Ba2In2O5 (P21/c)

Ba2In2O5 was modelled from Ba2Bi2O5 (P21/c) by replacing Bi by In.

Method
We optimised the atoms and lattice with plane-wave HSE06 in our DFT code, keeping the symmetry. For comparison we relaxed it with r2SCAN (our DFT code) and the machine-learned potential MACE-MPA-0+D3(BJ).

Computing times, on virtual CPUs of a shared AMD EPYC server
Method | k-points | One run
HSE06 (our DFT code) | 3×3×3 | 68 s on 2 CPUs
r2SCAN (our DFT code) | 3×3×3 | 62 s on 1 CPU
LAK (VASP) | 3×3×3 | not given
LMBJ (VASP) | 3×3×3 | not given
DSH (VASP) | 2×2×2 | not given
MACE-MPA-0+D3(BJ) | n/a | under 1 s on 1 CPU
One run is the wall time to compute the 18-atom cell from scratch, at fixed geometry with those k-points, plus any analysis of its bands, orbitals and charges, which differs between methods. One run of DSH (VASP) leaves out the run for its permittivity. Semilocal runs correct the energies, forces and stresses of HSE06 (our DFT code) for a coarse k-mesh, and a single run's time leaves them out.

An atom moved by 1.4 Å as the cell relaxed, so its bonds may not be those that it was built with. The cell's proportions changed by 69% as it relaxed. A machine-learned potential finds that this structure, once disturbed, distorts and gains at least 35 meV per atom. The HSE06 k-mesh is coarse, which can put its gap about 0.05 eV off.

Structure
data_Ba2In2O5
_symmetry_space_group_name_H-M 'P21/c'
_symmetry_Int_Tables_number 14
_cell_length_a 9.348
_cell_length_b 7.226
_cell_length_c 6.345
_cell_angle_alpha 90
_cell_angle_beta 106.2
_cell_angle_gamma 90
loop_
_atom_site_label
_atom_site_fract_x
_atom_site_fract_y
_atom_site_fract_z
O1 0 0 0
O2 0.7242 0.2873 0.0758
O3 0.3693 0.097 0.1293
Ba1 0.3737 0.4436 0.2148
In1 0.2041 0.9045 0.1177

Properties
Band gap (eV): HSE06 gives 3.47, r2SCAN gives 2.44
Formation energy (eV/atom): HSE06 gives −1.976, r2SCAN gives −2.134, MACE-MPA-0+D3(BJ) gives −2.110
Volume per atom (Å³): HSE06 gives 22.86, r2SCAN gives 22.84, MACE-MPA-0+D3(BJ) gives 23.06
Bulk modulus (GPa): MACE-MPA-0+D3(BJ) gives 40

In HSE06 the gap is indirect. The hybrid DSH in the program VASP disagrees on the band gap, giving 5.25 eV.

Stability
At 0 K, HSE06 finds it unstable, with imaginary vibration at the zone centre (down to 71i cm⁻¹).